Relaxed structures: InGa7P5As3

One point defect at a time was put into InGa7P5As3: P vacancy (site 5 of 5); As vacancy (site 1 of 3); In-on-As antisite (site 2 of 3). The perfect cell has 32 atoms. Its lattice was held, and the atoms relaxed.

InGa7P5As3 (Cm), relaxed in r2SCAN:
{"group": "Cm", "cell": {"a": 25.921, "b": 3.948, "c": 6.85, "beta": 95.09}, "sites": [["As", "2a", 0.0307, 0, 0.3422], ["As", "2a", 0.1556, 0, 0.7182], ["As", "2a", 0.2821, 0.5, 0.5921], ["Ga", "2a", 0.0004, 0.5, 0.5089], ["Ga", "2a", 0.0008, 0, 0.9917], ["Ga", "2a", 0.1236, 0.5, 0.88], ["Ga", "2a", 0.1254, 0, 0.3688], ["Ga", "2a", 0.2468, 0.5, 0.2443], ["Ga", "2a", 0.2502, 0, 0.7551], ["Ga", "2a", 0.3775, 0.5, 0.6255], ["In", "2a", 0.3751, 0, 0.1269], ["P", "2a", 0.0319, 0.5, 0.8452], ["P", "2a", 0.155, 0.5, 0.2175], ["P", "2a", 0.2765, 0, 0.0943], ["P", "2a", 0.4088, 0, 0.4843], ["P", "2a", 0.4098, 0.5, 0.955]]}

InGa7P5As3 (Cm), relaxed in PBEsol:
{"group": "Cm", "cell": {"a": 25.856, "b": 3.939, "c": 6.833, "beta": 95.08}, "sites": [["As", "2a", 0.0307, 0, 0.3421], ["As", "2a", 0.1556, 0, 0.7183], ["As", "2a", 0.2821, 0.5, 0.5918], ["Ga", "2a", 0.0004, 0.5, 0.5092], ["Ga", "2a", 0.0007, 0, 0.9915], ["Ga", "2a", 0.1236, 0.5, 0.8802], ["Ga", "2a", 0.1255, 0, 0.3685], ["Ga", "2a", 0.2469, 0.5, 0.244], ["Ga", "2a", 0.2503, 0, 0.7554], ["Ga", "2a", 0.3775, 0.5, 0.6251], ["In", "2a", 0.3751, 0, 0.1272], ["P", "2a", 0.0318, 0.5, 0.8455], ["P", "2a", 0.155, 0.5, 0.2173], ["P", "2a", 0.2767, 0, 0.0945], ["P", "2a", 0.4088, 0, 0.4842], ["P", "2a", 0.4096, 0.5, 0.9552]]}

InGa7P5As3 (Cm), relaxed in r2SCAN+D3(BJ)-ATM:
{"group": "Cm", "cell": {"a": 25.828, "b": 3.933, "c": 6.825, "beta": 95.09}, "sites": [["As", "2a", 0.2179, 0, 0.408], ["As", "2a", 0.3444, 0.5, 0.2819], ["As", "2a", 0.4693, 0.5, 0.6579], ["Ga", "2a", 0.1225, 0, 0.3747], ["Ga", "2a", 0.2498, 0.5, 0.245], ["Ga", "2a", 0.2532, 0, 0.7556], ["Ga", "2a", 0.3746, 0.5, 0.6313], ["Ga", "2a", 0.3763, 0, 0.1199], ["Ga", "2a", 0.4992, 0.5, 0.0084], ["Ga", "2a", 0.4996, 0, 0.491], ["In", "2a", 0.125, 0.5, 0.873], ["P", "2a", 0.0903, 0, 0.045], ["P", "2a", 0.0912, 0.5, 0.5156], ["P", "2a", 0.2236, 0.5, 0.9057], ["P", "2a", 0.345, 0, 0.7825], ["P", "2a", 0.4681, 0, 0.1547]]}

A neutral P vacancy (site 5 of 5) in InGa7P5As3 (Cm), 32-atom cell, relaxed in r2SCAN:
31
Lattice="0 7.8958 0 0.6051 -3.9479 -6.8231 -12.9603 -1.9739 0.0044" pbc="T T T"
Ga 0.243 3.721 -6.664
P -10.013 -2.019 -6.495
P -10.265 1.874 -6.475
Ga -2.721 -1.862 -5.995
Ga -2.253 2.203 -6.029
P -0.373 -2.029 -5.731
Ga -5.998 -3.942 -5.157
Ga -5.954 0.075 -5.172
As -3.484 0.213 -4.983
As -3.549 4.009 -4.906
Ga -9.44 1.94 -4.277
Ga -9.362 -1.987 -4.235
As -6.87 -1.933 -4.04
As -6.974 1.995 -4.049
Ga 0.304 -1.945 -3.451
Ga 0.253 1.925 -3.517
P -10.328 -0.032 -3.291
P -10.29 3.935 -3.293
Ga -3.042 0.038 -2.586
Ga -3.062 3.995 -2.506
As -0.604 3.94 -2.355
As -0.62 -0.003 -2.308
Ga -6.282 1.985 -1.665
Ga -6.202 5.945 -1.636
P -3.906 2.002 -1.491
P -3.82 5.986 -1.455
In -9.717 -0.131 -0.825
In -9.672 3.952 -0.841
P -7.138 -0.005 -0.634
P -7.122 3.976 -0.642
Ga -12.885 1.66 -0.05

A neutral P vacancy (site 5 of 5) in InGa7P5As3 (Cm), 32-atom cell, relaxed in PBEsol:
31
Lattice="0 7.8785 0 0.6029 -3.9393 -6.8064 -12.9278 -1.9696 0.003" pbc="T T T"
Ga 0.24 3.702 -6.638
P -9.983 -2.01 -6.481
P -10.248 1.87 -6.462
Ga -2.718 -1.856 -5.976
Ga -2.203 2.199 -6.004
P -0.373 -2.031 -5.715
Ga -5.936 0.076 -5.16
Ga -5.984 -3.94 -5.149
As -3.467 0.227 -4.974
As -3.535 3.993 -4.895
Ga -9.418 1.936 -4.268
Ga -9.331 -1.98 -4.223
As -6.839 -1.93 -4.026
As -6.958 1.989 -4.036
Ga 0.234 1.921 -3.556
Ga 0.299 -1.934 -3.441
P -10.315 -0.032 -3.293
P -10.264 3.928 -3.288
Ga -3.038 0.032 -2.577
Ga -3.061 3.985 -2.495
As -0.605 3.928 -2.359
As -0.617 0.007 -2.296
Ga -6.269 1.977 -1.657
Ga -6.182 5.931 -1.623
P -3.898 1.992 -1.484
P -3.802 5.972 -1.434
In -9.71 -0.13 -0.832
In -9.648 3.947 -0.843
P -7.134 -0.008 -0.636
P -7.107 3.966 -0.641
Ga -12.857 1.665 -0.047

A neutral P vacancy (site 5 of 5) in InGa7P5As3 (Cm), 32-atom cell, relaxed in r2SCAN+D3(BJ)-ATM:
31
Lattice="0 7.8669 0 0.603 -3.9335 -6.7985 -12.9138 -1.9667 0.0044" pbc="T T T"
Ga 0.235 3.701 -6.637
P -9.977 -2.011 -6.47
P -10.238 1.862 -6.449
Ga -2.714 -1.854 -5.972
Ga -2.221 2.2 -6.004
P -0.374 -2.023 -5.709
Ga -5.927 0.078 -5.153
Ga -5.976 -3.929 -5.139
As -3.464 0.22 -4.966
As -3.534 3.992 -4.889
Ga -9.407 1.932 -4.26
Ga -9.323 -1.978 -4.218
As -6.839 -1.924 -4.024
As -6.95 1.988 -4.034
Ga 0.243 1.917 -3.528
Ga 0.301 -1.937 -3.436
P -10.298 -0.034 -3.282
P -10.253 3.921 -3.282
Ga -3.031 0.037 -2.576
Ga -3.052 3.981 -2.496
As -0.617 0.001 -2.299
As -0.602 3.923 -2.349
Ga -6.262 1.977 -1.659
Ga -6.177 5.924 -1.628
P -3.894 1.994 -1.485
P -3.802 5.965 -1.443
In -9.69 -0.135 -0.823
In -9.636 3.937 -0.838
P -7.118 -0.006 -0.632
P -7.095 3.962 -0.639
Ga -12.84 1.654 -0.049

A neutral As vacancy (site 1 of 3) in InGa7P5As3 (Cm), 32-atom cell, relaxed in r2SCAN:
31
Lattice="0 7.8958 0 0.6051 -3.9479 -6.8231 -12.9603 -1.9739 0.0044" pbc="T T T"
Ga 0.594 3.934 -6.764
P -10.231 -1.981 -6.645
P -10.024 1.983 -6.543
Ga -2.718 -2.042 -5.928
Ga -2.707 2.026 -5.949
P -0.356 -1.986 -5.824
P -0.346 1.975 -5.799
Ga -6.021 -0.008 -5.139
Ga -5.969 3.947 -5.071
As -3.593 -0.004 -4.875
As -3.516 3.934 -4.67
Ga -9.492 -1.954 -4.383
Ga -9.403 1.964 -4.294
As -6.991 -1.973 -4.049
As -6.948 1.964 -4.014
Ga -12.609 -3.777 -3.616
Ga 0.255 1.996 -3.522
P -10.334 0.012 -3.316
P -10.302 3.95 -3.336
Ga -3.07 -0.026 -2.478
As -0.618 0.012 -2.335
Ga -2.617 3.906 -2.261
Ga -6.232 5.896 -1.672
Ga -6.208 1.979 -1.647
P -3.832 1.963 -1.422
P -3.84 5.878 -1.441
In -9.607 0.027 -0.871
In -9.662 3.925 -0.877
P -7.042 -0.007 -0.595
P -7.119 3.935 -0.634
Ga -0.312 3.953 -0.216

A neutral As vacancy (site 1 of 3) in InGa7P5As3 (Cm), 32-atom cell, relaxed in PBEsol:
31
Lattice="0 7.8785 0 0.6029 -3.9393 -6.8064 -12.9278 -1.9696 0.003" pbc="T T T"
Ga 0.593 3.941 -6.747
P -10.223 -1.979 -6.643
P -9.994 1.974 -6.533
Ga -2.71 -2.041 -5.918
Ga -2.71 2.039 -5.923
P -0.355 -1.971 -5.811
P -0.347 1.972 -5.803
Ga -6.01 -0.005 -5.129
Ga -5.948 3.945 -5.055
As -3.584 -0.001 -4.867
As -3.501 3.938 -4.629
Ga -9.48 -1.968 -4.385
Ga -9.376 1.967 -4.286
As -6.984 -1.966 -4.039
As -6.928 1.965 -4.002
Ga 0.305 -1.89 -3.575
Ga 0.309 1.909 -3.556
P -10.279 0.005 -3.305
P -10.295 3.933 -3.329
Ga -3.075 -0.004 -2.471
As -0.623 0 -2.329
Ga -2.584 3.94 -2.227
Ga -6.223 5.892 -1.668
Ga -6.187 1.987 -1.642
P -3.816 1.984 -1.422
P -3.836 5.889 -1.429
In -9.575 0.028 -0.858
In -9.639 3.91 -0.884
P -7.018 0.004 -0.59
P -7.107 3.934 -0.634
Ga -0.326 3.939 -0.251

A neutral As vacancy (site 1 of 3) in InGa7P5As3 (Cm), 32-atom cell, relaxed in r2SCAN+D3(BJ)-ATM:
31
Lattice="0 7.8669 0 0.603 -3.9335 -6.7985 -12.9138 -1.9667 0.0044" pbc="T T T"
Ga 0.591 3.919 -6.741
P -10.202 -1.974 -6.628
P -9.987 1.977 -6.52
Ga -2.71 -2.037 -5.905
Ga -2.7 2.019 -5.927
P -0.356 -1.978 -5.806
P -0.346 1.967 -5.778
Ga -6 -0.009 -5.12
Ga -5.944 3.933 -5.049
As -3.581 -0.005 -4.856
As -3.499 3.918 -4.643
Ga -9.468 -1.945 -4.371
Ga -9.369 1.957 -4.278
As -6.974 -1.966 -4.036
As -6.923 1.957 -3.999
Ga -12.568 -3.768 -3.602
Ga 0.243 2.006 -3.502
P -10.303 0.014 -3.303
P -10.267 3.934 -3.324
Ga -3.059 -0.029 -2.467
As -0.616 0.014 -2.327
Ga -2.583 3.889 -2.246
Ga -6.208 5.872 -1.669
Ga -6.18 1.973 -1.643
P -3.812 1.957 -1.417
P -3.823 5.85 -1.438
In -9.566 0.028 -0.869
In -9.627 3.911 -0.874
P -7.008 -0.007 -0.592
P -7.093 3.92 -0.632
Ga -0.319 3.94 -0.226

A neutral In-on-As antisite (site 2 of 3) in InGa7P5As3 (Cm), 32-atom cell, relaxed in r2SCAN:
32
Lattice="0 7.8958 0 0.6051 -3.9479 -6.8231 -12.9603 -1.9739 0.0044" pbc="T T T"
Ga 0.601 0.009 -6.773
Ga 0.558 3.937 -6.803
P -10.096 1.968 -6.551
P -10.028 -1.969 -6.52
Ga -2.55 -1.97 -5.983
Ga -2.665 1.971 -6.008
P -0.236 -1.973 -5.76
P -0.319 1.971 -5.775
Ga -5.924 -3.868 -5.194
Ga -5.935 -0.083 -5.2
As -3.548 -0.026 -4.908
As -3.53 3.974 -4.902
Ga -9.451 -1.973 -4.262
Ga -9.548 1.969 -4.289
As -6.973 -1.974 -4.028
In -7.037 1.973 -4.011
Ga 0.275 -1.951 -3.453
Ga 0.245 1.952 -3.47
P -10.379 -0.016 -3.302
P -10.356 3.961 -3.294
Ga -3.066 -0.002 -2.508
Ga -3.016 3.952 -2.501
As -0.659 -0.002 -2.342
As -0.586 3.951 -2.334
Ga -6.245 5.922 -1.658
Ga -6.147 1.979 -1.566
P -3.897 5.918 -1.479
P -3.825 1.98 -1.426
In -9.669 -0.005 -0.875
In -9.655 3.953 -0.873
P -7.115 3.948 -0.651
P -7.117 0.004 -0.65

A neutral In-on-As antisite (site 2 of 3) in InGa7P5As3 (Cm), 32-atom cell, relaxed in PBEsol:
32
Lattice="0 7.8785 0 0.6029 -3.9393 -6.8064 -12.9278 -1.9696 0.003" pbc="T T T"
Ga -12.325 -1.961 -6.753
Ga 0.561 3.928 -6.786
P -9.997 -1.964 -6.506
P -10.061 1.964 -6.535
Ga -2.538 -1.967 -5.968
Ga -2.657 1.966 -5.995
P -0.314 1.966 -5.763
P -0.226 -1.97 -5.746
Ga -5.916 -3.869 -5.184
Ga -5.927 -0.072 -5.19
As -3.541 -0.027 -4.898
As -3.522 3.965 -4.891
Ga -9.422 -1.969 -4.251
Ga -9.528 1.966 -4.273
As -6.954 -1.97 -4.023
In -7.02 1.968 -3.994
Ga 0.243 1.946 -3.463
Ga 0.272 -1.944 -3.443
P -10.352 -0.017 -3.294
P -10.33 3.954 -3.285
Ga -3.067 -0.001 -2.501
Ga -3.013 3.943 -2.495
As -0.663 -0.001 -2.335
As -0.584 3.942 -2.328
Ga -6.232 5.909 -1.658
Ga -6.135 1.974 -1.555
P -3.889 5.904 -1.475
P -3.817 1.976 -1.421
In -9.645 -0.005 -0.876
In -9.63 3.944 -0.873
P -7.105 0.002 -0.655
P -7.103 3.94 -0.656

A neutral In-on-As antisite (site 2 of 3) in InGa7P5As3 (Cm), 32-atom cell, relaxed in r2SCAN+D3(BJ)-ATM:
32
Lattice="0 7.8669 0 0.603 -3.9335 -6.7985 -12.9138 -1.9667 0.0044" pbc="T T T"
Ga 0.555 3.923 -6.779
Ga 0.6 0.009 -6.748
P -9.991 -1.962 -6.496
P -10.059 1.961 -6.528
Ga -2.541 -1.962 -5.961
Ga -2.656 1.964 -5.987
P -0.318 1.963 -5.755
P -0.234 -1.966 -5.74
Ga -5.903 -3.855 -5.174
Ga -5.916 -0.081 -5.18
As -3.536 -0.026 -4.89
As -3.516 3.96 -4.883
Ga -9.517 1.962 -4.273
Ga -9.415 -1.966 -4.246
As -6.948 -1.967 -4.013
In -7.013 1.966 -3.996
Ga 0.243 1.944 -3.457
Ga 0.273 -1.944 -3.441
P -10.342 -0.017 -3.29
P -10.319 3.947 -3.282
Ga -3.057 -0.002 -2.499
Ga -3.005 3.938 -2.492
As -0.658 -0.003 -2.333
As -0.583 3.937 -2.325
Ga -6.223 5.9 -1.653
Ga -6.124 1.972 -1.561
P -3.883 5.896 -1.473
P -3.811 1.973 -1.421
In -9.632 -0.005 -0.873
In -9.619 3.939 -0.87
P -7.09 0.004 -0.648
P -7.089 3.933 -0.65
